Relaxed structures: HfPtSi

In HfPtSi, one Pt atom in 8 was replaced by Fe, Zn or Ir. All runs used one cell of 24 atoms, in which the atoms and the lattice relaxed.

HfPtSi (Pnma), relaxed in HSEsol:
{"group": "Pnma", "cell": {"a": 6.523, "b": 3.862, "c": 7.466}, "sites": [["Hf", "4c", 0.0251, 0.25, 0.1775], ["Pt", "4c", 0.1441, 0.25, 0.5644], ["Si", "4c", 0.2397, 0.75, 0.3773]]}

Fe substituting for Pt in HfPtSi (Pnma), 1 in 8, spin-polarized, relaxed in r2SCAN:
24
Lattice="-6.5331 3.8877 -0.0172 6.5331 3.8877 0.0172 -0.0198 3.8877 -7.4944" pbc="T T T"
Fe -2.316 8.747 -7.056
Pt 4.211 8.747 -6.995
Si 1.739 4.86 -6.579
Si 1.709 8.747 -6.571
Hf -0.187 6.82 -6.152
Hf -0.187 10.674 -6.152
Hf -3.417 6.849 -5.109
Hf 3.116 6.758 -5.092
Si -1.568 4.86 -4.665
Si -1.561 8.747 -4.739
Pt 0.937 4.86 -4.236
Pt 0.953 8.747 -4.22
Pt -0.963 2.909 -3.237
Pt -0.963 6.81 -3.237
Si 1.55 2.921 -2.833
Si 1.55 6.798 -2.833
Hf -3.105 4.86 -2.436
Hf 3.432 4.86 -2.417
Hf 0.156 0.972 -1.329
Hf 0.114 4.86 -1.311
Si -1.755 2.956 -0.875
Si -1.755 6.763 -0.875
Pt -4.23 2.931 -0.501
Pt 2.303 2.901 -0.483

Fe substituting for Pt in HfPtSi (Pnma), 1 in 8, spin-polarized, relaxed in PBEsol (doubtful):
24
Lattice="-6.5002 3.8572 -0.0172 6.5002 3.8572 0.0172 -0.0198 3.8572 -7.4584" pbc="T T T"
Fe -2.347 8.679 -7.016
Pt 4.193 8.679 -6.977
Si 1.756 4.822 -6.546
Si 1.705 8.679 -6.534
Hf -0.183 6.759 -6.135
Hf -0.183 10.599 -6.135
Hf 3.095 6.715 -5.071
Hf -3.405 6.785 -5.088
Si -1.563 8.679 -4.769
Si -1.552 4.822 -4.643
Pt 0.944 4.822 -4.21
Pt 0.94 8.679 -4.192
Pt -0.971 2.881 -3.228
Pt -0.971 6.762 -3.228
Si 1.536 2.897 -2.816
Si 1.536 6.746 -2.816
Hf -3.088 4.822 -2.402
Hf 3.435 4.822 -2.41
Hf 0.146 0.964 -1.307
Hf 0.138 4.822 -1.302
Si -1.744 2.963 -0.849
Si -1.744 6.68 -0.849
Pt -4.205 2.907 -0.497
Pt 2.295 2.878 -0.48

Fe substituting for Pt in HfPtSi (Pnma), 1 in 8, spin-polarized, relaxed in HSE06:
24
Lattice="-6.5399 3.8949 -0.0122 6.5399 3.8949 0.0122 -0.0141 3.8949 -7.4971" pbc="T T T"
Fe -2.305 8.764 -7.069
Pt 4.209 8.764 -6.995
Si 1.732 4.869 -6.584
Si 1.699 8.764 -6.576
Hf -0.179 6.819 -6.146
Hf -0.179 10.708 -6.146
Hf 3.12 6.769 -5.092
Hf -3.42 6.864 -5.104
Si -1.577 4.869 -4.661
Si -1.557 8.764 -4.725
Pt 0.932 4.869 -4.229
Pt 0.951 8.764 -4.222
Pt -0.952 2.917 -3.248
Pt -0.952 6.82 -3.248
Si 1.559 2.925 -2.832
Si 1.559 6.812 -2.832
Hf -3.105 4.869 -2.435
Hf 3.43 4.869 -2.414
Hf 0.163 0.974 -1.34
Hf 0.108 4.869 -1.322
Si -1.744 2.942 -0.89
Si -1.744 6.795 -0.89
Pt -4.231 2.928 -0.489
Pt 2.309 2.914 -0.477

Fe substituting for Pt in HfPtSi (Pnma), 1 in 8, spin-polarized, relaxed in HSEsol:
24
Lattice="-6.4957 3.8675 -0.0099 6.4957 3.8675 0.0099 -0.0115 3.8675 -7.4464" pbc="T T T"
Fe -2.287 8.702 -7.015
Pt 4.177 8.702 -6.947
Si 1.727 4.834 -6.542
Si 1.689 8.702 -6.529
Hf -0.174 6.768 -6.109
Hf -0.174 10.636 -6.109
Hf 3.098 6.721 -5.06
Hf -3.398 6.815 -5.07
Si -1.544 8.702 -4.702
Si -1.564 4.834 -4.628
Pt 0.927 4.834 -4.199
Pt 0.94 8.702 -4.188
Pt -0.943 2.896 -3.232
Pt -0.943 6.772 -3.232
Si 1.549 2.905 -2.813
Si 1.549 6.764 -2.813
Hf -3.083 4.834 -2.412
Hf 3.413 4.834 -2.4
Hf 0.157 0.967 -1.328
Hf 0.108 4.834 -1.311
Si -1.731 2.926 -0.881
Si -1.731 6.743 -0.881
Pt -4.199 2.906 -0.484
Pt 2.297 2.895 -0.474

Zn substituting for Pt in HfPtSi (Pnma), 1 in 8, relaxed in r2SCAN:
24
Lattice="-6.5448 3.8993 -0.0116 6.5448 3.8993 0.0116 -0.0134 3.8993 -7.5209" pbc="T T T"
Zn -2.251 8.773 -7.03
Pt 4.211 8.773 -7.012
Si 1.711 4.874 -6.594
Si 1.689 8.773 -6.61
Hf -0.18 6.813 -6.174
Hf -0.18 10.734 -6.174
Hf 3.107 6.789 -5.099
Hf -3.437 6.859 -5.111
Si -1.581 4.874 -4.677
Si -1.533 8.773 -4.688
Pt 0.92 4.874 -4.242
Pt 0.984 8.773 -4.238
Pt -0.956 2.923 -3.266
Pt -0.956 6.825 -3.266
Si 1.561 2.938 -2.844
Si 1.561 6.81 -2.844
Hf -3.109 4.874 -2.442
Hf 3.431 4.874 -2.422
Hf 0.179 0.975 -1.342
Hf 0.104 4.874 -1.33
Si -1.741 2.919 -0.925
Si -1.741 6.829 -0.925
Pt -4.25 2.929 -0.503
Pt 2.295 2.919 -0.492

Zn substituting for Pt in HfPtSi (Pnma), 1 in 8, relaxed in PBEsol:
24
Lattice="-6.5039 3.8828 -0.01 6.5039 3.8828 0.01 -0.0116 3.8828 -7.4937" pbc="T T T"
Zn -2.239 8.736 -7.011
Pt 4.184 8.736 -6.993
Si 1.701 4.853 -6.567
Si 1.677 8.736 -6.58
Hf -0.179 6.781 -6.152
Hf -0.179 10.691 -6.152
Hf -3.421 6.829 -5.091
Hf 3.083 6.76 -5.081
Si -1.574 4.853 -4.664
Si -1.526 8.736 -4.675
Pt 0.917 4.853 -4.221
Pt 0.975 8.736 -4.218
Pt -0.949 2.912 -3.263
Pt -0.949 6.795 -3.263
Si 1.554 2.925 -2.829
Si 1.554 6.782 -2.829
Hf -3.087 4.853 -2.432
Hf 3.416 4.853 -2.412
Hf 0.182 0.971 -1.337
Hf 0.109 4.853 -1.327
Si -1.726 2.906 -0.927
Si -1.726 6.801 -0.927
Pt -4.221 2.915 -0.492
Pt 2.283 2.909 -0.482

Zn substituting for Pt in HfPtSi (Pnma), 1 in 8, relaxed in HSE06:
24
Lattice="-6.5548 3.896 -0.0052 6.5548 3.896 0.0052 -0.006 3.896 -7.5233" pbc="T T T"
Zn -2.272 8.766 -7.046
Pt 4.23 8.766 -7.022
Si 1.705 4.87 -6.587
Si 1.691 8.766 -6.612
Hf -0.172 6.808 -6.175
Hf -0.172 10.723 -6.175
Hf -3.443 6.841 -5.099
Hf 3.111 6.795 -5.094
Si -1.575 4.87 -4.681
Si -1.543 8.766 -4.694
Pt 0.926 4.87 -4.23
Pt 0.973 8.766 -4.235
Pt -0.945 2.916 -3.274
Pt -0.945 6.824 -3.274
Si 1.571 2.932 -2.838
Si 1.571 6.808 -2.838
Hf -3.105 4.87 -2.45
Hf 3.439 4.87 -2.428
Hf 0.181 0.974 -1.351
Hf 0.109 4.87 -1.331
Si -1.735 2.915 -0.936
Si -1.735 6.825 -0.936
Pt -4.246 2.924 -0.489
Pt 2.309 2.92 -0.484

Ir substituting for Pt in HfPtSi (Pnma), 1 in 8, relaxed in r2SCAN:
24
Lattice="-6.5584 3.881 -0.0078 6.5584 3.881 0.0078 -0.009 3.881 -7.5221" pbc="T T T"
Ir -2.352 8.732 -7.039
Pt 4.234 8.732 -7.029
Si 1.74 4.851 -6.604
Si 1.728 8.732 -6.599
Hf -0.173 6.801 -6.194
Hf -0.173 10.664 -6.194
Hf -3.438 6.805 -5.105
Hf 3.12 6.779 -5.098
Si -1.559 4.851 -4.682
Si -1.564 8.732 -4.717
Pt 0.958 4.851 -4.259
Pt 0.955 8.732 -4.249
Pt -0.972 2.908 -3.255
Pt -0.972 6.795 -3.255
Si 1.551 2.912 -2.845
Si 1.551 6.791 -2.845
Hf -3.118 4.851 -2.424
Hf 3.446 4.851 -2.431
Hf 0.153 0.97 -1.321
Hf 0.169 4.851 -1.324
Si -1.731 2.933 -0.893
Si -1.731 6.77 -0.893
Pt -4.244 2.913 -0.509
Pt 2.314 2.909 -0.502

Ir substituting for Pt in HfPtSi (Pnma), 1 in 8, relaxed in PBEsol:
24
Lattice="-6.5206 3.863 -0.0075 6.5206 3.863 0.0075 -0.0086 3.863 -7.4979" pbc="T T T"
Ir -2.337 8.692 -7.022
Pt 4.208 8.692 -7.014
Si 1.727 4.829 -6.577
Si 1.715 8.692 -6.573
Hf -0.175 6.768 -6.175
Hf -0.175 10.615 -6.175
Hf 3.098 6.749 -5.079
Hf -3.422 6.772 -5.086
Si -1.552 4.829 -4.672
Si -1.557 8.692 -4.705
Pt 0.95 4.829 -4.238
Pt 0.948 8.692 -4.228
Pt -0.963 2.894 -3.255
Pt -0.963 6.763 -3.255
Si 1.545 2.898 -2.83
Si 1.545 6.759 -2.83
Hf -3.097 4.829 -2.417
Hf 3.429 4.829 -2.424
Hf 0.157 0.966 -1.317
Hf 0.17 4.829 -1.32
Si -1.719 2.918 -0.897
Si -1.719 6.739 -0.897
Pt -4.218 2.899 -0.498
Pt 2.302 2.896 -0.491

Ir substituting for Pt in HfPtSi (Pnma), 1 in 8, relaxed in HSE06:
24
Lattice="-6.5675 3.8773 -0.0058 6.5675 3.8773 0.0058 -0.0067 3.8773 -7.5103" pbc="T T T"
Ir -2.361 8.724 -7.03
Pt 4.233 8.724 -7.025
Si 1.743 4.847 -6.594
Si 1.728 8.724 -6.587
Hf -0.167 6.793 -6.183
Hf -0.167 10.655 -6.183
Hf -3.442 6.799 -5.101
Hf 3.125 6.772 -5.096
Si -1.563 4.847 -4.675
Si -1.569 8.724 -4.711
Pt 0.957 4.847 -4.241
Pt 0.953 8.724 -4.23
Pt -0.968 2.905 -3.26
Pt -0.968 6.788 -3.26
Si 1.557 2.909 -2.843
Si 1.557 6.784 -2.843
Hf -3.12 4.847 -2.416
Hf 3.454 4.847 -2.425
Hf 0.149 0.969 -1.318
Hf 0.165 4.847 -1.321
Si -1.73 2.931 -0.888
Si -1.73 6.762 -0.888
Pt -4.243 2.91 -0.506
Pt 2.325 2.906 -0.5
